Relaxed structures: SnO2

One point defect at a time was put into SnO2: O vacancy; Sn vacancy; H interstitial. The perfect cell has 24 atoms. Its lattice was held, and the atoms relaxed.

A neutral O vacancy in SnO2 (P42/mnm), 24-atom cell, relaxed in PBEsol (GPAW):
{"group": "Imm2", "cell": {"a": 6.734, "b": 12.824, "c": 6.734}, "sites": [["O", "2a", 0, 0, 0.1943], ["O", "2a", 0, 0, 0.8078], ["O", "2b", 0, 0.5, 0.1997], ["O", "4d", 0, 0.248, 0.8038], ["O", "4d", 0, 0.2542, 0.1904], ["O", "8e", 0.1931, 0.1243, 0.4939], ["O", "8e", 0.194, 0.375, 0.51], ["Sn", "2a", 0, 0, 0.5018], ["Sn", "2b", 0, 0.5, 0.5054], ["Sn", "4d", 0, 0.1257, 0.0026], ["Sn", "4d", 0, 0.2499, 0.4969], ["Sn", "4d", 0, 0.3785, 0.9909]]}

A neutral Sn vacancy in SnO2 (P42/mnm), 24-atom cell, spin-polarized, relaxed in PBEsol (GPAW):
{"group": "Immm", "cell": {"a": 6.734, "b": 6.734, "c": 12.824}, "sites": [["O", "4e", 0.1953, 0, 0], ["O", "4f", 0.1843, 0, 0.5], ["O", "8l", 0, 0.2993, 0.1319], ["O", "8l", 0, 0.3068, 0.3748], ["O", "8m", 0.1944, 0, 0.2496], ["Sn", "2b", 0, 0.5, 0.5], ["Sn", "4i", 0, 0, 0.1229], ["Sn", "4i", 0, 0, 0.3728], ["Sn", "4j", 0, 0.5, 0.2482]]}

A neutral H interstitial in SnO2 (P42/mnm), 24-atom cell, relaxed in PBEsol (GPAW):
25
Lattice="-4.7617 4.7617 0 -4.7617 -4.7617 0 4.7617 0 6.412" pbc="T T T"
O -3.343 -3.239 0.072
O -6.019 -1.543 0.082
Sn -4.638 0 0.072
O -3.297 1.573 0.079
O -6.061 3.205 0.075
Sn -2.294 -2.475 1.667
O -3.498 -0.759 1.667
H -1.99 0.113 1.667
O -1.163 0.722 1.667
O -5.66 0.798 1.667
Sn -2.354 2.532 1.667
O -3.743 3.996 1.667
O -3.343 -3.239 3.262
O -1.299 -1.556 3.26
Sn -4.638 0 3.262
Sn 0.084 -0.038 3.337
O -3.297 1.573 3.255
O -1.257 3.218 3.252
O -3.649 -0.859 4.849
O -0.916 -3.927 4.851
Sn -2.285 -2.397 4.873
O 1.113 -0.859 4.897
O -0.916 0.834 4.895
Sn -2.285 2.364 4.874
Sn -4.678 -0.038 6.409
